Computed properties of Mg2Cu2S3Se (P3m1)

Mg2Cu2S3Se was built from Mg2Zn2S3Se (P3m1; itself made from ZnS by substitution) by replacing Zn by Cu.

The geometry is from PBEsol (ABINIT, 26 Ha cutoff) under symmetry constraints. Values from the machine-learned potential SevenNet-l3i5 follow a separate relaxation.

Computing times, on virtual CPUs of a shared server
Method | k-points | One run
PBEsol (ABINIT) | 12×12×3 | 3.6 min on 16 CPUs
SevenNet-l3i5 | n/a | under 1 s on 1 CPU
One run is the wall time to compute the 8-atom cell from scratch, at fixed geometry with those k-points, plus any analysis of its bands, orbitals and charges, which differs between methods.

The density of states is a broadened average over interpolated bands, and can be 20% or more from the value at the Fermi level itself. The formation energy's elemental references include the S8 molecule.

The crystal is trigonal (P3m1). Its primitive cell in fractional coordinates:
a, b, c = 3.845, 3.845, 12.771 Å; α, β, γ = 90°, 90°, 120°
Mg 0.3333 0.6667 0.7609
Mg 0 0 0.4984
S 0.6667 0.3333 0.058
S 0.3333 0.6667 0.5689
S 0 0 0.8301
Cu 0.6667 0.3333 0.2324
Cu 0 0 0.0064
Se 0 0 0.295

Method | Formation energy (eV/atom) | Volume per atom (Å³) | Bulk modulus (GPa) | Density of states at E_F (states/eV per atom)
PBEsol | −0.714 | 20.44 | n/a | 0.53
SevenNet-l3i5 | −0.733 | 21.13 | 61 | n/a

It has no band gap in PBEsol, and the states at the Fermi level are mainly Cu d and S p. Local-orbital PBE+D4 in the program CP2K has no result, as it failed a test of convergence.

At 0 K, SevenNet-l3i5 finds no imaginary vibration in a supercell of 32 atoms.